Relaxed structures: TiO2

In TiO2, one O atom in 16 was replaced by N or Cl. All runs used one cell of 24 atoms, in which the atoms and the lattice relaxed.

N substituting for O in TiO2 (Pbcn), 1 in 16, spin-polarized, relaxed in r2SCAN:
24
Lattice="-4.5448 0.0265 -4.9066 4.5664 -0.0139 -4.9267 4.5801 -5.5541 -0.0029" pbc="T T T"
Ti 2.323 -3.745 -8.601
Ti 0.048 -0.967 -8.597
O 5.636 -4.91 -7.801
O 1.264 -2.111 -7.779
O 3.348 -3.432 -6.994
O -1.02 -0.64 -6.968
Ti 4.607 -4.566 -6.176
Ti 2.313 -1.806 -6.151
O 1.256 -3.433 -5.317
O 5.809 -3.448 -5.317
O 1.085 -0.673 -5.327
O -3.471 -0.63 -5.288
N 3.565 -4.897 -4.486
O 8.097 -4.902 -4.534
O -1.217 -2.1 -4.51
O 3.342 -2.115 -4.516
Ti 2.221 -3.675 -3.679
Ti 0.008 -0.952 -3.727
O 5.601 -4.89 -2.884
O 1.266 -2.11 -2.828
O 3.333 -3.438 -2.045
O -1.007 -0.673 -2.026
Ti 4.529 -4.593 -1.252
Ti 2.282 -1.79 -1.233

Cl substituting for O in TiO2 (Pbcn), 1 in 16, spin-polarized, relaxed in r2SCAN:
24
Lattice="-4.5961 0.1201 -4.9221 4.6729 -0.2094 -4.9962 4.8348 -5.8401 -0.0882" pbc="T T T"
Ti 2.633 -4.082 -8.809
Ti 0.141 -1.142 -8.621
O 5.95 -5.345 -8.078
O 1.373 -2.275 -7.853
O 3.656 -3.775 -7.222
O -0.944 -0.759 -7.062
Ti 4.983 -4.856 -6.57
Ti 2.266 -1.928 -6.176
O 6.145 -3.764 -5.476
O 1.386 -3.558 -5.42
O 1.148 -0.767 -5.36
O -3.556 -0.659 -5.335
O 8.409 -5.337 -4.727
Cl 3.616 -5.232 -4.711
O 3.43 -2.277 -4.614
O -1.115 -2.194 -4.506
Ti 2.334 -3.605 -3.614
Ti 0.145 -1.057 -3.544
O 5.893 -5.251 -2.974
O 1.358 -2.205 -2.778
O 3.563 -3.708 -2.161
O -0.998 -0.697 -2.058
Ti 4.753 -4.849 -1.358
Ti 2.371 -1.83 -1.052

Cl substituting for O in TiO2 (Pbcn), 1 in 16, spin-polarized, relaxed in PBEsol:
24
Lattice="-4.5935 0.1286 -4.9211 4.6526 -0.1761 -4.9777 4.8097 -5.7723 -0.0556" pbc="T T T"
Ti 2.585 -3.995 -8.765
Ti 0.156 -1.06 -8.64
O 5.913 -5.192 -8.021
O 1.357 -2.219 -7.847
O 3.593 -3.688 -7.146
O -0.938 -0.707 -7.043
Ti 4.925 -4.768 -6.52
Ti 2.24 -1.906 -6.175
O 6.089 -3.724 -5.429
O 1.38 -3.52 -5.388
O 1.121 -0.749 -5.339
O -3.543 -0.643 -5.337
O 8.374 -5.258 -4.665
Cl 3.574 -5.171 -4.659
O 3.42 -2.226 -4.594
O -1.121 -2.174 -4.487
Ti 2.343 -3.489 -3.619
Ti 0.139 -1.032 -3.545
O 5.852 -5.174 -2.936
O 1.324 -2.195 -2.729
O 3.519 -3.632 -2.125
O -1.001 -0.69 -2.055
Ti 4.718 -4.796 -1.327
Ti 2.406 -1.831 -1.063
